Relaxed structures: NaHg

Films of NaHg with (001) faces were cut to different thicknesses. Each has the bulk's composition, and bare surfaces. The in-plane lattice was held at the bulk's, and all atoms relaxed.

NaHg (Cmcm), relaxed in PBE (VASP):
{"group": "Cmcm", "cell": {"a": 7.264, "b": 10.92, "c": 5.354}, "sites": [["Hg", "8g", 0.2166, 0.0942, 0.75], ["Na", "4c", 0, 0.1713, 0.25], ["Na", "4c", 0, 0.3721, 0.75]]}

The (001) surface of NaHg (Cmcm), 5.4 Å film, relaxed in PBE (VASP):
8
Lattice="6.5565 0.0042 0 -2.5311 6.0482 0 0 0 15.6789" pbc="T T F"
Na -0.935 4.987 6.168
Na 3.148 2.271 6.485
Hg -0.093 1.895 6.718
Hg 2.242 5.406 6.718
Hg 1.783 0.647 8.961
Hg 4.118 4.158 8.961
Na 0.877 3.782 9.194
Na 4.96 1.066 9.511

The (001) surface of NaHg (Cmcm), 8.0 Å film, relaxed in PBE (VASP):
12
Lattice="6.5565 0.0042 0 -2.5311 6.0482 0 0 0 18.3579" pbc="T T F"
Na -0.914 4.973 6.374
Na 3.166 2.259 6.527
Hg 0.005 1.851 6.576
Hg 2.321 5.332 6.576
Hg 1.691 0.699 9.179
Na 4.919 1.093 9.179
Na 0.858 3.794 9.179
Hg 4.034 4.223 9.179
Hg 0.005 1.851 11.782
Na 3.166 2.259 11.831
Hg 2.321 5.332 11.782
Na -0.914 4.973 11.984

The (001) surface of NaHg (Cmcm), 10.7 Å film, relaxed in PBE (VASP):
16
Lattice="6.5565 0.0042 0 -2.5311 6.0482 0 0 0 21.0368" pbc="T T F"
Na -0.7 4.83 6.224
Na 3.449 2.071 6.41
Hg 0.229 1.73 6.612
Hg 2.518 5.172 6.612
Hg 2.006 0.618 8.937
Hg 4.231 3.963 8.937
Na 0.988 3.708 9.263
Na 5.244 0.877 9.369
Na -1.218 5.175 11.668
Na 3.038 2.344 11.774
Hg -0.205 2.09 12.1
Hg 2.019 5.434 12.1
Hg 1.507 0.88 14.425
Hg 3.796 4.322 14.425
Na 0.576 3.982 14.627
Na 4.725 1.222 14.813
